Relaxed structures: In2Ge2O7

In In2Ge2O7, one Ge atom in 6 was replaced by Ag, Cd or Pb. All runs used one cell of 33 atoms, in which the atoms and the lattice relaxed.

Ag substituting for Ge in In2Ge2O7 (C2/m), 1 in 6, spin-polarized, relaxed in HSE06:
33
Lattice="5.5287 0 4.8414 4.3155 -4.5481 -4.8063 4.3155 4.5481 -4.8063" pbc="T T T"
Ag 9.998 0 -7.996
O 8.302 0 -7.068
Ge 6.601 0 -6.835
O 10.875 0 -6.013
O 6.257 -1.461 -5.913
O 6.257 1.461 -5.913
In 7.581 -2.716 -4.872
In 7.581 2.716 -4.872
In 4.324 -1.668 -4.785
In 4.324 1.668 -4.785
O 8.957 -1.46 -3.801
O 8.957 1.46 -3.801
O 5.788 -2.64 -3.624
O 5.788 2.64 -3.624
O 11.24 0 -3.502
O 4.558 0 -3.417
Ge 8.746 0 -2.848
O 7.1 0 -2.35
Ge 5.451 0 -1.92
O 9.516 0 -1.275
O 2.669 0 -1.234
O 8.562 -3.043 -0.926
O 5.18 -1.432 -0.932
O 5.18 1.432 -0.932
O 8.562 3.043 -0.926
In 6.561 -2.75 0.064
In 6.561 2.75 0.064
O 7.869 -1.454 1.056
O 7.869 1.454 1.056
O 3.361 0 1.312
Ge 7.517 0 1.987
O 5.78 0 2.104
Ge 4.239 0 2.954

Ag substituting for Ge in In2Ge2O7 (C2/m), 1 in 6, spin-polarized, relaxed in PBEsol:
33
Lattice="5.544 0 4.9015 4.2801 -4.543 -4.8115 4.2801 4.543 -4.8115" pbc="T T T"
Ag 9.911 0 -7.944
O 8.227 0 -6.953
Ge 6.486 0 -6.822
O 10.844 0 -6.009
O 6.194 -1.505 -5.921
O 6.194 1.505 -5.921
In 7.536 -2.724 -4.866
In 7.536 2.724 -4.866
In 4.282 -1.674 -4.791
In 4.282 1.674 -4.791
O 8.913 -1.476 -3.774
O 8.913 1.476 -3.774
O 5.747 -2.618 -3.595
O 5.747 2.618 -3.595
O 11.184 0 -3.467
O 4.586 0 -3.441
Ge 8.753 0 -2.816
O 7.155 0 -2.126
Ge 5.451 0 -1.917
O 9.597 0 -1.257
O 2.63 0 -1.233
O 8.548 -3.011 -0.907
O 5.153 -1.451 -0.941
O 5.153 1.451 -0.941
O 8.548 3.011 -0.907
In 6.552 -2.751 0.068
In 6.552 2.751 0.068
O 7.866 -1.466 1.111
O 7.866 1.466 1.111
O 3.347 0 1.304
Ge 7.485 0 2.039
O 5.733 0 2.076
Ge 4.203 0 2.993

Ag substituting for Ge in In2Ge2O7 (C2/m), 1 in 6, spin-polarized, relaxed in r2SCAN:
33
Lattice="5.5529 0 4.8471 4.3221 -4.5369 -4.798 4.3221 4.5369 -4.798" pbc="T T T"
Ag 10.012 0 -7.954
O 8.326 0 -6.954
Ge 6.603 0 -6.817
O 10.917 0 -6.014
O 6.254 -1.472 -5.907
O 6.254 1.472 -5.907
In 7.598 -2.709 -4.862
In 7.598 2.709 -4.862
In 4.326 -1.668 -4.777
In 4.326 1.668 -4.777
O 8.982 -1.459 -3.781
O 8.982 1.459 -3.781
O 5.804 -2.609 -3.594
O 5.804 2.609 -3.594
O 11.305 0 -3.497
O 4.582 0 -3.419
Ge 8.765 0 -2.828
O 7.132 0 -2.288
Ge 5.468 0 -1.919
O 9.564 0 -1.269
O 2.646 0 -1.227
O 8.595 -3.023 -0.932
O 5.187 -1.435 -0.936
O 5.187 1.435 -0.936
O 8.595 3.023 -0.932
In 6.583 -2.749 0.055
In 6.583 2.749 0.055
O 7.896 -1.456 1.071
O 7.896 1.456 1.071
O 3.383 0 1.294
Ge 7.522 0 1.996
O 5.782 0 2.076
Ge 4.242 0 2.949

Ag substituting for Ge in In2Ge2O7 (C2/m), 1 in 6, spin-polarized, relaxed in r2SCAN+rVV10:
33
Lattice="5.5509 0 4.8366 4.3083 -4.5136 -4.7735 4.3083 4.5136 -4.7735" pbc="T T T"
Ag 9.981 0 -7.91
O 8.3 0 -6.903
Ge 6.574 0 -6.787
O 10.886 0 -5.98
O 6.229 -1.477 -5.885
O 6.229 1.477 -5.885
In 7.577 -2.689 -4.831
In 4.314 -1.67 -4.751
In 4.314 1.67 -4.751
In 7.577 2.689 -4.831
O 8.962 -1.459 -3.746
O 8.962 1.459 -3.746
O 5.791 -2.584 -3.55
O 11.285 0 -3.481
O 5.791 2.584 -3.55
O 4.577 0 -3.404
Ge 8.754 0 -2.796
O 7.132 0 -2.223
Ge 5.46 0 -1.907
O 2.621 0 -1.207
O 9.566 0 -1.248
O 8.58 -3.001 -0.932
O 5.17 -1.433 -0.93
O 5.17 1.433 -0.93
O 8.58 3.001 -0.932
In 6.571 -2.726 0.056
In 6.571 2.726 0.056
O 7.894 -1.458 1.084
O 7.894 1.458 1.084
O 3.376 0 1.283
O 5.772 0 2.043
Ge 7.513 0 2.001
Ge 4.24 0 2.929

Cd substituting for Ge in In2Ge2O7 (C2/m), 1 in 6, spin-polarized, relaxed in HSE06:
33
Lattice="5.4224 0 4.9106 4.3014 -4.5852 -4.9516 4.3014 4.5852 -4.9516" pbc="T T T"
Cd 9.532 0 -8.059
Ge 6.168 0 -6.912
O 7.984 0 -6.611
O 10.856 0 -6.298
O 6.149 -1.61 -6.205
O 6.149 1.61 -6.205
In 7.508 -2.789 -5.071
In 7.508 2.789 -5.071
In 4.337 -1.702 -4.92
In 4.337 1.702 -4.92
O 8.869 -1.447 -4.003
O 8.869 1.447 -4.003
O 5.779 -2.762 -3.913
O 5.779 2.762 -3.913
O 11.33 0 -3.719
O 4.693 0 -3.611
Ge 8.614 0 -3.046
O 7.118 0 -2.205
Ge 5.398 0 -2
O 9.626 0 -1.554
O 2.772 0 -1.407
O 8.502 -3.035 -0.993
O 5.121 -1.471 -1.048
O 5.121 1.471 -1.048
O 8.502 3.035 -0.993
In 6.508 -2.842 -0.034
In 6.508 2.842 -0.034
O 7.761 -1.428 0.954
O 7.761 1.428 0.954
O 3.663 0 1.312
Ge 7.408 0 1.924
O 5.684 0 2.244
Ge 4.083 0 3.121

Cd substituting for Ge in In2Ge2O7 (C2/m), 1 in 6, spin-polarized, relaxed in PBEsol:
33
Lattice="5.5129 0 4.9545 4.2831 -4.5491 -4.8956 4.2831 4.5491 -4.8956" pbc="T T T"
Cd 9.724 0 -7.959
Ge 6.28 0 -6.857
O 8.073 0 -6.74
O 6.174 -1.592 -6.067
O 10.849 0 -6.112
O 6.174 1.592 -6.067
In 7.538 -2.779 -4.94
In 7.538 2.779 -4.94
O 8.897 -1.47 -3.868
O 8.897 1.47 -3.868
O 5.72 -2.652 -3.802
O 5.72 2.652 -3.802
O 4.69 0 -3.562
O 11.295 0 -3.579
Ge 8.688 0 -2.917
O 7.174 0 -2.067
Ge 5.431 0 -1.962
O 9.692 0 -1.409
O 2.771 0 -1.333
O 8.521 -2.984 -0.983
O 5.152 -1.475 -0.998
O 5.152 1.475 -0.998
O 8.521 2.984 -0.983
In 6.552 -2.792 0.038
In 6.552 2.792 0.038
In 9.777 -1.679 0.053
In 9.777 1.679 0.053
O 7.849 -1.446 1.067
O 7.849 1.446 1.067
O 3.412 0 1.338
Ge 7.481 0 2.039
O 5.754 0 2.221
Ge 4.146 0 3.043

Cd substituting for Ge in In2Ge2O7 (C2/m), 1 in 6, spin-polarized, relaxed in r2SCAN:
33
Lattice="5.491 0 4.9211 4.2959 -4.556 -4.896 4.2959 4.556 -4.896" pbc="T T T"
Cd 9.733 0 -8.013
Ge 6.234 0 -6.846
O 8.061 0 -6.734
O 6.202 -1.585 -6.078
O 10.864 0 -6.145
O 6.202 1.585 -6.078
In 7.549 -2.792 -4.948
In 7.549 2.792 -4.948
O 8.901 -1.452 -3.896
O 8.901 1.452 -3.896
O 5.75 -2.64 -3.797
O 5.75 2.64 -3.797
O 4.711 0 -3.564
O 11.342 0 -3.615
Ge 8.671 0 -2.944
O 7.175 0 -2.09
Ge 5.443 0 -1.97
O 9.698 0 -1.457
O 2.742 0 -1.339
O 8.533 -2.998 -0.999
O 5.151 -1.461 -1.008
O 5.151 1.461 -1.008
O 8.533 2.998 -0.999
In 6.55 -2.808 0.004
In 9.771 -1.682 0.039
In 9.771 1.682 0.039
In 6.55 2.808 0.004
O 7.824 -1.432 1.03
O 7.824 1.432 1.03
O 3.425 0 1.32
Ge 7.444 0 2.004
O 5.732 0 2.219
Ge 4.124 0 3.033

Cd substituting for Ge in In2Ge2O7 (C2/m), 1 in 6, spin-polarized, relaxed in r2SCAN+rVV10:
33
Lattice="5.4074 0 4.8496 4.3145 -4.5441 -4.9176 4.3145 4.5441 -4.9176" pbc="T T T"
Cd 9.405 0 -7.976
Ge 6.224 0 -6.852
O 7.993 0 -6.429
O 10.833 0 -6.295
O 6.158 -1.647 -6.199
O 6.158 1.647 -6.199
In 7.522 -2.777 -5.012
In 7.522 2.777 -5.012
In 4.348 -1.707 -4.912
In 4.348 1.707 -4.912
O 8.893 -1.455 -3.95
O 8.893 1.455 -3.95
O 5.775 -2.747 -3.849
O 5.775 2.747 -3.849
O 11.424 0 -3.735
O 4.736 0 -3.62
Ge 8.615 0 -3.019
O 7.146 0 -2.129
Ge 5.413 0 -2.001
O 9.661 0 -1.554
O 2.775 0 -1.394
O 8.476 -2.983 -1.085
O 5.113 -1.474 -1.068
O 5.113 1.474 -1.068
O 8.476 2.983 -1.085
In 6.501 -2.816 -0.07
In 6.501 2.816 -0.07
O 7.779 -1.429 0.912
O 7.779 1.429 0.912
O 3.675 0 1.233
Ge 7.429 0 1.87
O 5.709 0 2.239
Ge 4.024 0 3.017

Pb substituting for Ge in In2Ge2O7 (C2/m), 1 in 6, relaxed in HSE06:
33
Lattice="5.5954 0 4.9133 4.413 -4.4743 -4.9296 4.413 4.4743 -4.9296" pbc="T T T"
Pb 10.056 0 -7.888
Ge 6.637 0 -6.894
O 8.359 0 -6.805
O 6.307 -1.497 -6.051
O 11.004 0 -6.095
O 6.307 1.497 -6.051
In 7.755 -2.704 -5.016
In 7.755 2.704 -5.016
O 5.832 -2.747 -3.96
O 5.832 2.747 -3.96
O 9.126 -1.46 -3.92
O 9.126 1.46 -3.92
O 4.64 0 -3.551
O 11.56 0 -3.582
Ge 8.824 0 -2.985
O 7.151 0 -2.602
Ge 5.525 0 -2.027
O 9.623 0 -1.421
O 2.922 0 -1.341
O 8.703 -2.997 -1.04
O 5.308 -1.453 -1.039
O 5.308 1.453 -1.039
O 8.703 2.997 -1.04
In 9.981 -1.648 -0.077
In 9.981 1.648 -0.077
In 6.69 -2.752 0.065
In 6.69 2.752 0.065
O 8.032 -1.448 1.006
O 8.032 1.448 1.006
O 3.543 0 1.379
Ge 7.754 0 1.977
O 6.046 0 2.265
Ge 4.436 0 2.942

Pb substituting for Ge in In2Ge2O7 (C2/m), 1 in 6, relaxed in PBEsol:
33
Lattice="5.5923 0 4.9415 4.3693 -4.4942 -4.9106 4.3693 4.4942 -4.9106" pbc="T T T"
Pb 9.955 0 -7.863
Ge 6.579 0 -6.857
O 8.314 0 -6.644
O 10.995 0 -6.078
O 6.234 -1.528 -6.043
O 6.234 1.528 -6.043
In 7.702 -2.707 -4.976
In 7.702 2.707 -4.976
O 5.796 -2.697 -3.875
O 9.097 -1.484 -3.87
O 9.097 1.484 -3.87
O 5.796 2.697 -3.875
O 4.528 0 -3.511
O 11.532 0 -3.544
Ge 8.781 0 -2.954
O 7.064 0 -2.738
Ge 5.483 0 -2.012
O 9.546 0 -1.364
O 2.88 0 -1.29
O 8.653 -2.981 -1.012
O 5.29 -1.469 -1.024
O 5.29 1.469 -1.024
O 8.653 2.981 -1.012
In 9.93 -1.655 -0.02
In 9.93 1.655 -0.02
In 6.673 -2.76 0.088
In 6.673 2.76 0.088
O 8.004 -1.475 1.066
O 8.004 1.475 1.066
O 3.521 0 1.363
Ge 7.734 0 2.027
O 6.002 0 2.259
Ge 4.383 0 2.968

Pb substituting for Ge in In2Ge2O7 (C2/m), 1 in 6, relaxed in r2SCAN:
33
Lattice="5.6149 0 4.9114 4.4136 -4.4699 -4.9109 4.4136 4.4699 -4.9109" pbc="T T T"
Pb 10.037 0 -7.858
Ge 6.647 0 -6.863
O 8.372 0 -6.685
O 11.037 0 -6.074
O 6.297 -1.512 -6.044
O 6.297 1.512 -6.044
In 7.766 -2.695 -4.99
In 7.766 2.695 -4.99
O 5.845 -2.7 -3.899
O 9.156 -1.467 -3.886
O 9.156 1.467 -3.886
O 5.845 2.7 -3.899
O 11.625 0 -3.567
O 4.633 0 -3.535
Ge 8.842 0 -2.964
O 7.156 0 -2.636
Ge 5.541 0 -2.026
O 9.629 0 -1.397
O 2.889 0 -1.313
O 8.717 -2.984 -1.039
O 5.319 -1.453 -1.038
O 5.319 1.453 -1.038
O 8.717 2.984 -1.039
In 9.998 -1.648 -0.056
In 9.998 1.648 -0.056
In 6.71 -2.743 0.07
In 6.71 2.743 0.07
O 8.055 -1.453 1.03
O 8.055 1.453 1.03
O 3.545 0 1.36
Ge 7.759 0 1.994
O 6.04 0 2.229
Ge 4.432 0 2.929

Pb substituting for Ge in In2Ge2O7 (C2/m), 1 in 6, relaxed in r2SCAN+rVV10:
33
Lattice="5.6105 0 4.9043 4.3938 -4.4471 -4.8851 4.3938 4.4471 -4.8851" pbc="T T T"
Pb 9.991 0 -7.806
Ge 6.621 0 -6.824
O 8.343 0 -6.605
O 6.262 -1.515 -6.018
O 11.008 0 -6.036
O 6.262 1.515 -6.018
In 7.74 -2.674 -4.953
In 7.74 2.674 -4.953
O 5.825 -2.668 -3.848
O 9.141 -1.47 -3.847
O 9.141 1.47 -3.847
O 5.825 2.668 -3.848
O 4.589 0 -3.506
O 11.61 0 -3.539
Ge 8.818 0 -2.937
O 7.118 0 -2.691
Ge 5.527 0 -2.019
O 9.581 0 -1.362
O 2.862 0 -1.283
O 8.694 -2.959 -1.033
O 5.31 -1.449 -1.031
O 5.31 1.449 -1.031
O 8.694 2.959 -1.033
In 9.973 -1.646 -0.033
In 9.973 1.646 -0.033
In 6.699 -2.723 0.081
In 6.699 2.723 0.081
O 8.044 -1.458 1.055
O 8.044 1.458 1.055
O 3.536 0 1.35
Ge 7.752 0 2.009
O 6.027 0 2.206
Ge 4.423 0 2.914

Pb substituting for Ge in In2Ge2O7 (C2/m), 1 in 6, relaxed in HISS:
33
Lattice="5.5715 0 4.8777 4.4105 -4.4305 -4.9125 4.4105 4.4305 -4.9125" pbc="T T T"
Pb 10.054 0 -7.855
Ge 6.623 0 -6.877
O 8.328 0 -6.867
O 10.938 0 -6.063
O 6.306 -1.478 -6.024
O 6.306 1.478 -6.024
In 7.743 -2.679 -5.003
In 7.743 2.679 -5.003
O 5.824 -2.736 -3.96
O 5.824 2.736 -3.96
O 9.096 -1.444 -3.916
O 9.096 1.444 -3.916
O 11.498 0 -3.575
O 4.65 0 -3.541
Ge 8.805 0 -2.979
O 7.148 0 -2.565
Ge 5.522 0 -2.026
O 9.601 0 -1.428
O 2.924 0 -1.344
O 8.686 -2.979 -1.054
O 8.686 2.979 -1.054
O 5.297 -1.437 -1.041
O 5.297 1.437 -1.041
In 9.957 -1.637 -0.094
In 9.957 1.637 -0.094
In 6.665 -2.723 0.055
In 6.665 2.723 0.055
O 8.012 -1.435 0.982
O 8.012 1.435 0.982
O 3.541 0 1.375
Ge 7.745 0 1.949
O 6.049 0 2.245
Ge 4.452 0 2.905
